Crystal record: BaCaY2O8 (Cm)

BaCaY2O8 was built from CaYO4 (Cm) by replacing 50% of the Ca by Mg in an ordered pattern, then replacing Mg by Ba.

We optimised the atoms and lattice with plane-wave r2SCAN in VASP, keeping the symmetry. For comparison we relaxed it with the machine-learned potential MACE-MPA-0.

Computing times, on virtual CPUs of a shared Intel Xeon server
Method | k-points | One run
r2SCAN (VASP) | 9×5×9 | not given
r2SCAN (GPAW) | 9×5×9 | 36 min on 8 CPUs
MACE-MPA-0 | n/a | under 1 s on 1 CPU
One run is the wall time to compute the 12-atom cell from scratch, at fixed geometry with those k-points, plus any analysis of its bands, orbitals and charges, which differs between methods.

The density of states is a broadened average over interpolated bands, and can be 20% or more from the value at the Fermi level itself.

Property | r2SCAN | MACE-MPA-0
Formation energy (eV/atom) | −2.531 | −2.505
Volume per atom (Å³) | 14.76 | 15.56
Bulk modulus (GPa) | n/a | 67
Density of states within 0.4 eV of E_F (states/eV per atom) | 0.84 | n/a

It has no band gap in r2SCAN, and the states at the Fermi level are mainly O p.

At 0 K, MACE-MPA-0 finds no imaginary vibration in a supercell of 24 atoms.

data_BaCaY2O8
_symmetry_space_group_name_H-M 'Cm'
_symmetry_Int_Tables_number 8
_cell_length_a 14.685
_cell_length_b 3.784
_cell_length_c 6.919
_cell_angle_alpha 90
_cell_angle_beta 112.83
_cell_angle_gamma 90
loop_
_atom_site_label
_atom_site_fract_x
_atom_site_fract_y
_atom_site_fract_z
O1 0.6942 0 0.6557
O2 0.1899 0 0.1519
O3 0.5551 0 0.2385
O4 0.0484 0 0.6925
O5 0.8724 0 0.2838
O6 0.353 0 0.7591
O7 0.8188 0 0.0684
O8 0.3342 0 0.548
Ba1 0.9888 0 0.9883
Ca1 0.4996 0 0.4956
Y1 0.7164 0 0.3465
Y2 0.2085 0 0.8432